Relaxed structures: TlCO2H

Films of TlCO2H with (001) faces were cut to different thicknesses. Each has the bulk's composition, and bare surfaces. The in-plane lattice was held at the bulk's, and all atoms relaxed.

TlCO2H (Pnna), relaxed in HSE06:
{"group": "Pnna", "cell": {"a": 7.105, "b": 8.169, "c": 6.056}, "sites": [["C", "4d", 0.1645, 0.25, 0.75], ["H", "4d", 0.1797, 0.75, 0.75], ["O", "8e", 0.084, 0.1706, 0.6005], ["Tl", "4c", 0.25, 0, 0.2913]]}

TlCO2H (Pnna), relaxed in PBEsol:
{"group": "Pnna", "cell": {"a": 6.839, "b": 7.892, "c": 5.83}, "sites": [["C", "4d", 0.1655, 0.25, 0.75], ["H", "4d", 0.1709, 0.75, 0.75], ["O", "8e", 0.0798, 0.1709, 0.5908], ["Tl", "4c", 0.25, 0, 0.2712]]}

TlCO2H (Pnna), relaxed in r2SCAN:
{"group": "Pnna", "cell": {"a": 6.762, "b": 7.922, "c": 5.818}, "sites": [["C", "4d", 0.1703, 0.25, 0.75], ["H", "4d", 0.1661, 0.75, 0.75], ["O", "8e", 0.0842, 0.1703, 0.592], ["Tl", "4c", 0.25, 0, 0.2638]]}

The (001) surface of TlCO2H (Pnna), 5.8 Å film, relaxed in HSE06:
20
Lattice="7.1008 0 0 0 8.1804 0 0 0 17.773" pbc="T T F"
H 3.659 1.898 6.501
O 5.379 2.923 6.517
O 1.722 5.301 6.517
H 3.441 6.327 6.501
C 4.59 2.134 7.053
C 2.511 6.091 7.053
Tl 0 0.022 7.875
Tl 0 4.112 8.017
O 4.752 1.57 8.176
O 2.349 6.654 8.176
O 1.201 1.57 9.597
O 5.9 6.654 9.597
Tl 3.55 4.112 9.756
Tl 3.55 0.022 9.898
C 1.04 2.134 10.72
C 6.061 6.091 10.72
H 0.109 1.898 11.272
O 1.828 2.923 11.256
O 5.272 5.301 11.256
H 6.992 6.327 11.272

The (001) surface of TlCO2H (Pnna), 5.8 Å film, relaxed in PBEsol:
20
Lattice="6.8389 0 0 0 7.8915 0 0 0 17.773" pbc="T T F"
O 5.097 2.886 6.512
O 1.742 5.048 6.512
H 3.355 1.864 6.626
H 3.484 6.069 6.626
C 4.338 2.097 7.108
C 2.501 5.837 7.108
Tl 0 0.021 7.824
Tl 0 3.967 8.043
O 4.587 1.527 8.227
O 2.252 6.406 8.227
O 1.168 1.527 9.546
O 5.671 6.406 9.546
Tl 3.419 3.967 9.73
Tl 3.419 0.021 9.949
C 0.918 2.097 10.665
C 5.921 5.837 10.665
H 6.774 1.864 11.147
H 0.065 6.069 11.147
O 1.677 2.886 11.261
O 5.162 5.048 11.261

The (001) surface of TlCO2H (Pnna), 5.8 Å film, relaxed in r2SCAN:
20
Lattice="6.7613 0 0 0 7.9215 0 0 0 17.773" pbc="T T F"
O 4.887 2.81 6.565
O 1.875 5.153 6.565
H 3.164 1.813 6.862
H 3.597 6.151 6.862
C 4.181 2.046 7.24
C 2.58 5.918 7.24
Tl 0 0.021 7.666
Tl 0 3.982 7.939
O 4.523 1.5 8.342
O 2.238 6.463 8.342
O 1.142 1.5 9.431
O 5.619 6.463 9.431
Tl 3.381 3.982 9.834
Tl 3.381 0.021 10.107
C 0.8 2.046 10.533
C 5.961 5.918 10.533
H 6.545 1.813 10.911
H 0.216 6.151 10.911
O 1.506 2.81 11.208
O 5.255 5.153 11.208

The (001) surface of TlCO2H (Pnna), 8.7 Å film, relaxed in HSE06:
30
Lattice="7.1008 0 0 0 8.1804 0 0 0 20.6888" pbc="T T F"
O 5.216 2.789 6.493
O 1.885 5.435 6.493
H 3.387 2.101 6.947
H 3.714 6.123 6.947
C 4.466 2.099 7.199
C 2.635 6.125 7.199
Tl 0 0.022 7.451
Tl 0 4.112 7.652
O 4.82 1.387 8.18
O 2.28 6.837 8.18
O 1.165 1.566 9.348
O 5.936 6.659 9.348
Tl 3.55 0.022 9.933
C 0.597 2.067 10.344
H 6.588 2.067 10.344
H 0.513 6.157 10.344
C 6.504 6.157 10.344
Tl 3.55 4.112 10.756
O 1.165 2.568 11.341
O 5.936 5.656 11.341
O 4.82 2.747 12.508
O 2.28 5.478 12.508
Tl 0 0.022 13.037
Tl 0 4.112 13.238
C 4.466 2.035 13.49
C 2.635 6.19 13.49
H 3.387 2.033 13.741
H 3.714 6.191 13.741
O 5.216 1.345 14.196
O 1.885 6.879 14.196

The (001) surface of TlCO2H (Pnna), 8.7 Å film, relaxed in PBEsol:
30
Lattice="6.8389 0 0 0 7.8915 0 0 0 20.6888" pbc="T T F"
O 4.944 2.787 6.593
O 1.895 5.146 6.593
H 3.135 2.072 7.164
H 3.704 5.862 7.164
C 4.239 2.086 7.35
C 2.599 5.848 7.35
Tl 0 0.021 7.472
Tl 0 3.967 7.81
O 4.669 1.378 8.321
O 2.17 6.556 8.321
O 1.161 1.485 9.346
O 5.678 6.448 9.346
Tl 3.419 0.021 10.069
C 0.577 1.994 10.344
H 6.295 1.994 10.344
H 0.544 5.94 10.344
C 6.261 5.94 10.344
Tl 3.419 3.967 10.62
O 1.161 2.503 11.343
O 5.678 5.431 11.343
O 4.669 2.61 12.368
O 2.17 5.324 12.368
Tl 0 0.021 12.878
Tl 0 3.967 13.217
C 4.239 1.902 13.339
C 2.599 6.032 13.339
H 3.135 1.916 13.525
H 3.704 6.017 13.525
O 4.944 1.201 14.096
O 1.895 6.733 14.096

The (001) surface of TlCO2H (Pnna), 8.7 Å film, relaxed in r2SCAN:
30
Lattice="6.7613 0 0 0 7.9215 0 0 0 20.6888" pbc="T T F"
O 4.822 2.729 6.605
O 1.939 5.235 6.605
H 3.037 2.03 7.226
H 3.724 5.934 7.226
Tl 0 0.021 7.432
C 4.135 2.045 7.382
C 2.626 5.919 7.382
Tl 0 3.982 7.754
O 4.583 1.349 8.35
O 2.178 6.615 8.35
O 1.12 1.499 9.347
O 5.642 6.465 9.347
Tl 3.381 0.021 10.15
C 0.539 2.002 10.344
H 6.192 2.002 10.344
H 0.569 5.962 10.344
C 6.222 5.962 10.344
Tl 3.381 3.982 10.539
O 1.12 2.505 11.342
O 5.642 5.459 11.342
O 4.583 2.654 12.339
O 2.178 5.31 12.339
Tl 0 0.021 12.935
C 4.135 1.959 13.306
Tl 0 3.982 13.257
C 2.626 6.005 13.306
H 3.037 1.973 13.463
H 3.724 5.991 13.463
O 4.822 1.274 14.083
O 1.939 6.69 14.083

The (001) surface of TlCO2H (Pnna), 11.7 Å film, relaxed in HSE06:
40
Lattice="7.1008 0 0 0 8.1804 0 0 0 23.6047" pbc="T T F"
O 5.289 2.984 6.462
O 1.812 5.24 6.462
H 3.463 2.188 6.685
H 3.637 6.036 6.685
C 4.51 2.217 7.047
C 2.591 6.008 7.047
Tl 0 0.022 7.438
Tl 0 4.112 7.852
O 4.803 1.461 8.017
O 2.298 6.763 8.017
O 1.129 1.468 9.369
O 5.972 6.756 9.369
Tl 3.55 0.022 9.73
C 0.61 1.94 10.408
C 6.491 6.284 10.408
Tl 3.55 4.112 10.487
H 6.653 1.681 10.61
H 0.447 6.543 10.61
O 1.179 2.688 11.233
O 5.922 5.536 11.233
O 4.73 2.688 12.371
O 2.371 5.536 12.371
H 3.103 1.681 12.994
H 3.998 6.543 12.994
Tl 0 4.112 13.117
C 4.16 1.94 13.197
C 2.94 6.284 13.197
Tl 0 0.022 13.875
O 4.679 1.468 14.235
O 2.421 6.756 14.235
O 1.252 1.461 15.587
O 5.849 6.763 15.587
Tl 3.55 4.112 15.753
Tl 3.55 0.022 16.167
C 0.959 2.217 16.558
C 6.141 6.008 16.558
H 7.014 2.188 16.919
H 0.087 6.036 16.919
O 1.738 2.984 17.143
O 5.363 5.24 17.143

The (001) surface of TlCO2H (Pnna), 11.7 Å film, relaxed in PBEsol:
40
Lattice="6.8389 0 0 0 7.8915 0 0 0 23.6047" pbc="T T F"
O 5.001 2.974 6.626
O 1.838 4.96 6.626
H 3.184 2.166 6.998
H 3.655 5.768 6.998
C 4.267 2.198 7.275
C 2.572 5.736 7.275
Tl 0 0.021 7.51
Tl 0 3.967 8.031
O 4.648 1.439 8.228
O 2.191 6.495 8.228
O 1.119 1.405 9.415
O 5.72 6.528 9.415
Tl 3.419 0.021 9.947
Tl 3.419 3.967 10.419
C 0.578 1.885 10.453
C 6.261 6.049 10.453
H 6.326 1.691 10.611
H 0.513 6.243 10.611
O 1.176 2.576 11.322
O 5.663 5.357 11.322
O 4.596 2.576 12.282
O 2.243 5.357 12.282
H 2.907 1.691 12.994
H 3.932 6.243 12.994
C 3.997 1.885 13.152
Tl 0 3.967 13.186
C 2.842 6.049 13.152
Tl 0 0.021 13.658
O 4.539 1.405 14.19
O 2.3 6.528 14.19
O 1.228 1.439 15.376
O 5.611 6.495 15.376
Tl 3.419 3.967 15.574
Tl 3.419 0.021 16.095
C 0.848 2.198 16.329
C 5.991 5.736 16.329
H 6.603 2.166 16.606
H 0.236 5.768 16.606
O 1.582 2.974 16.978
O 5.257 4.96 16.978

The (001) surface of TlCO2H (Pnna), 11.7 Å film, relaxed in r2SCAN:
40
Lattice="6.7613 0 0 0 7.9215 0 0 0 23.6047" pbc="T T F"
O 4.871 2.877 6.624
O 1.891 5.087 6.624
H 3.076 2.088 7.082
H 3.685 5.876 7.082
C 4.159 2.132 7.319
C 2.602 5.832 7.319
Tl 0 0.021 7.462
Tl 0 3.982 7.945
O 4.566 1.41 8.285
O 2.195 6.554 8.285
O 1.087 1.424 9.395
O 5.674 6.54 9.395
Tl 3.381 0.021 10.053
C 0.535 1.906 10.421
Tl 3.381 3.982 10.388
C 6.226 6.058 10.421
H 6.218 1.703 10.567
H 0.543 6.261 10.567
O 1.115 2.61 11.285
O 5.647 5.354 11.285
O 4.495 2.61 12.319
O 2.266 5.354 12.319
H 2.837 1.703 13.038
H 3.924 6.261 13.038
C 3.916 1.906 13.184
Tl 0 3.982 13.216
C 2.846 6.058 13.184
Tl 0 0.021 13.552
O 4.468 1.424 14.21
O 2.293 6.54 14.21
O 1.186 1.41 15.32
O 5.575 6.554 15.32
Tl 3.381 3.982 15.66
Tl 3.381 0.021 16.143
C 0.778 2.132 16.286
C 5.983 5.832 16.286
H 6.457 2.088 16.523
H 0.304 5.876 16.523
O 1.49 2.877 16.981
O 5.271 5.087 16.981
